Relaxed structures: WAl5

Superlattices of WAl5 and MoAl5 were built with (0001) interfaces. Each has n planes of W and then n of Mo, and n was varied. Each stands free: its atoms and lattice relaxed, so the two kinds of layer share one in-plane lattice. The two pure crystals are given unstrained, in the same structure.

WAl5 (P6322), relaxed in r2SCAN (our DFT code):
{"group": "P6_322", "cell": {"a": 4.869, "c": 8.833}, "sites": [["Al", "2b", 0, 0, 0.25], ["Al", "2d", "1/3", "2/3", 0.75], ["Al", "6g", 0, 0.3371, 0.5], ["W", "2c", "1/3", "2/3", 0.25]]}

WAl5 (P6322), relaxed in BLYP (VASP):
{"group": "P6_322", "cell": {"a": 4.976, "c": 8.944}, "sites": [["Al", "2b", 0, 0, 0.25], ["Al", "2d", "1/3", "2/3", 0.75], ["Al", "6g", 0, 0.34, 0.5], ["W", "2c", "1/3", "2/3", 0.25]]}

WAl5 (P6322), relaxed in mBEEF (VASP):
{"group": "P6_322", "cell": {"a": 4.851, "c": 8.793}, "sites": [["Al", "2b", 0, 0, 0.25], ["Al", "2d", "1/3", "2/3", 0.75], ["Al", "6g", 0, 0.3368, 0.5], ["W", "2c", "1/3", "2/3", 0.25]]}

WAl5 (P6322), relaxed in rSCAN (VASP):
{"group": "P6_322", "cell": {"a": 4.869, "c": 8.817}, "sites": [["Al", "2b", 0, 0, 0.25], ["Al", "2d", "1/3", "2/3", 0.75], ["Al", "6g", 0, 0.3376, 0.5], ["W", "2c", "1/3", "2/3", 0.25]]}

WAl5 (P6322), relaxed in HSE06 (our DFT code):
{"group": "P6_322", "cell": {"a": 4.88, "c": 8.827}, "sites": [["Al", "2b", 0, 0, 0.25], ["Al", "2d", "1/3", "2/3", 0.75], ["Al", "6g", 0, 0.3382, 0.5], ["W", "2c", "1/3", "2/3", 0.25]]}

MoWAl10 (P312), 1 + 1 superlattice, relaxed in r2SCAN (our DFT code):
{"group": "P312", "cell": {"a": 4.871, "c": 8.832}, "sites": [["Al", "1b", 0, 0, 0.5], ["Al", "1c", "1/3", "2/3", 0], ["Al", "1d", "1/3", "2/3", 0.5], ["Al", "1e", "2/3", "1/3", 0], ["Al", "6l", 0.3338, 0.004, 0.7503], ["Mo", "1a", 0, 0, 0], ["W", "1f", "2/3", "1/3", 0.5]]}

MoWAl10 (P312), 1 + 1 superlattice, relaxed in PBEsol (our DFT code):
{"group": "P312", "cell": {"a": 4.876, "c": 8.828}, "sites": [["Al", "1b", 0, 0, 0.5], ["Al", "1c", "1/3", "2/3", 0], ["Al", "1d", "1/3", "2/3", 0.5], ["Al", "1e", "2/3", "1/3", 0], ["Al", "6l", 0.3336, 0.0049, 0.7504], ["Mo", "1a", 0, 0, 0], ["W", "1f", "2/3", "1/3", 0.5]]}

MoWAl10 (P312), 1 + 1 superlattice, relaxed in BLYP (VASP):
{"group": "P312", "cell": {"a": 4.981, "c": 8.944}, "sites": [["Al", "1b", 0, 0, 0.5], ["Al", "1c", "1/3", "2/3", 0], ["Al", "1d", "1/3", "2/3", 0.5], ["Al", "1e", "2/3", "1/3", 0], ["Al", "6l", 0.3339, 0.0069, 0.7504], ["Mo", "1a", 0, 0, 0], ["W", "1f", "2/3", "1/3", 0.5]]}

MoWAl10 (P312), 1 + 1 superlattice, relaxed in mBEEF (VASP):
{"group": "P312", "cell": {"a": 4.856, "c": 8.798}, "sites": [["Al", "1b", 0, 0, 0.5], ["Al", "1c", "1/3", "2/3", 0], ["Al", "1d", "1/3", "2/3", 0.5], ["Al", "1e", "2/3", "1/3", 0], ["Al", "6l", 0.3338, 0.0037, 0.7501], ["Mo", "1a", 0, 0, 0], ["W", "1f", "2/3", "1/3", 0.5]]}

MoWAl10 (P312), 1 + 1 superlattice, relaxed in rSCAN (VASP):
{"group": "P312", "cell": {"a": 4.871, "c": 8.817}, "sites": [["Al", "1b", 0, 0, 0.5], ["Al", "1c", "1/3", "2/3", 0], ["Al", "1d", "1/3", "2/3", 0.5], ["Al", "1e", "2/3", "1/3", 0], ["Al", "6l", 0.3338, 0.0044, 0.7503], ["Mo", "1a", 0, 0, 0], ["W", "1f", "2/3", "1/3", 0.5]]}

MoWAl10 (P312), 1 + 1 superlattice, relaxed in HSE06 (our DFT code):
{"group": "P312", "cell": {"a": 4.88, "c": 8.823}, "sites": [["Al", "1b", 0, 0, 0.5], ["Al", "1c", "1/3", "2/3", 0], ["Al", "1d", "1/3", "2/3", 0.5], ["Al", "1e", "2/3", "1/3", 0], ["Al", "6l", 0.3335, 0.005, 0.7505], ["Mo", "1a", 0, 0, 0], ["W", "1f", "2/3", "1/3", 0.5]]}

MoWAl10 (P321), 2 + 2 superlattice, relaxed in PBEsol (our DFT code):
{"group": "P321", "cell": {"a": 4.876, "c": 17.656}, "sites": [["Al", "2c", 0, 0, 0.1247], ["Al", "2c", 0, 0, 0.3747], ["Al", "2d", "1/3", "2/3", 0.3748], ["Al", "2d", "1/3", "2/3", 0.8753], ["Al", "3e", 0, 0.6613, 0], ["Al", "3f", 0, 0.6625, 0.5], ["Al", "6g", 0.0006, 0.3383, 0.7504], ["Mo", "2d", "1/3", "2/3", 0.1252], ["W", "2d", "1/3", "2/3", 0.6248]]}

MoWAl10 (P321), 2 + 2 superlattice, relaxed in BLYP (VASP):
{"group": "P321", "cell": {"a": 4.981, "c": 17.888}, "sites": [["Al", "2c", 0, 0, 0.1248], ["Al", "2c", 0, 0, 0.3748], ["Al", "2d", "1/3", "2/3", 0.3748], ["Al", "2d", "1/3", "2/3", 0.8752], ["Al", "3e", 0, 0.6595, 0], ["Al", "3f", 0, 0.6607, 0.5], ["Al", "6g", 0.0009, 0.3403, 0.7503], ["Mo", "2d", "1/3", "2/3", 0.1254], ["W", "2d", "1/3", "2/3", 0.6247]]}

MoWAl10 (P321), 2 + 2 superlattice, relaxed in mBEEF (VASP):
{"group": "P321", "cell": {"a": 4.856, "c": 17.596}, "sites": [["Al", "2c", 0, 0, 0.1249], ["Al", "2c", 0, 0, 0.3749], ["Al", "2d", "1/3", "2/3", 0.3749], ["Al", "2d", "1/3", "2/3", 0.8751], ["Al", "3e", 0, 0.6628, 0], ["Al", "3f", 0, 0.6637, 0.5], ["Al", "6g", 0.0008, 0.3371, 0.7501], ["Mo", "2d", "1/3", "2/3", 0.1254], ["W", "2d", "1/3", "2/3", 0.6247]]}

MoWAl10 (P321), 2 + 2 superlattice, relaxed in rSCAN (VASP):
{"group": "P321", "cell": {"a": 4.871, "c": 17.635}, "sites": [["Al", "2c", 0, 0, 0.1248], ["Al", "2c", 0, 0, 0.3748], ["Al", "2d", "1/3", "2/3", 0.3748], ["Al", "2d", "1/3", "2/3", 0.8753], ["Al", "3e", 0, 0.662, 0], ["Al", "3f", 0, 0.663, 0.5], ["Al", "6g", 0.0008, 0.3379, 0.7503], ["Mo", "2d", "1/3", "2/3", 0.1253], ["W", "2d", "1/3", "2/3", 0.6247]]}

MoWAl10 (P321), 2 + 2 superlattice, relaxed in HSE06 (our DFT code):
{"group": "P321", "cell": {"a": 4.88, "c": 17.647}, "sites": [["Al", "2c", 0, 0, 0.1246], ["Al", "2c", 0, 0, 0.3746], ["Al", "2d", "1/3", "2/3", 0.3747], ["Al", "2d", "1/3", "2/3", 0.8753], ["Al", "3e", 0, 0.6609, 0], ["Al", "3f", 0, 0.6626, 0.5], ["Al", "6g", 0.0005, 0.3385, 0.7505], ["Mo", "2d", "1/3", "2/3", 0.1253], ["W", "2d", "1/3", "2/3", 0.6248]]}

MoAl5 (P6322), relaxed in r2SCAN (our DFT code):
{"group": "P6_322", "cell": {"a": 4.873, "c": 8.831}, "sites": [["Al", "2b", 0, 0, 0.25], ["Al", "2d", "1/3", "2/3", 0.75], ["Al", "6g", 0, 0.3371, 0.5], ["Mo", "2c", "1/3", "2/3", 0.25]]}

MoAl5 (P6322), relaxed in BLYP (VASP):
{"group": "P6_322", "cell": {"a": 4.986, "c": 8.943}, "sites": [["Al", "2b", 0, 0, 0.25], ["Al", "2d", "1/3", "2/3", 0.75], ["Al", "6g", 0, 0.3398, 0.5], ["Mo", "2c", "1/3", "2/3", 0.25]]}

MoAl5 (P6322), relaxed in mBEEF (VASP):
{"group": "P6_322", "cell": {"a": 4.861, "c": 8.801}, "sites": [["Al", "2b", 0, 0, 0.25], ["Al", "2d", "1/3", "2/3", 0.75], ["Al", "6g", 0, 0.3367, 0.5], ["Mo", "2c", "1/3", "2/3", 0.25]]}

MoAl5 (P6322), relaxed in rSCAN (VASP):
{"group": "P6_322", "cell": {"a": 4.874, "c": 8.816}, "sites": [["Al", "2b", 0, 0, 0.25], ["Al", "2d", "1/3", "2/3", 0.75], ["Al", "6g", 0, 0.3374, 0.5], ["Mo", "2c", "1/3", "2/3", 0.25]]}

MoAl5 (P6322), relaxed in HSE06 (our DFT code):
{"group": "P6_322", "cell": {"a": 4.88, "c": 8.819}, "sites": [["Al", "2b", 0, 0, 0.25], ["Al", "2d", "1/3", "2/3", 0.75], ["Al", "6g", 0, 0.3383, 0.5], ["Mo", "2c", "1/3", "2/3", 0.25]]}
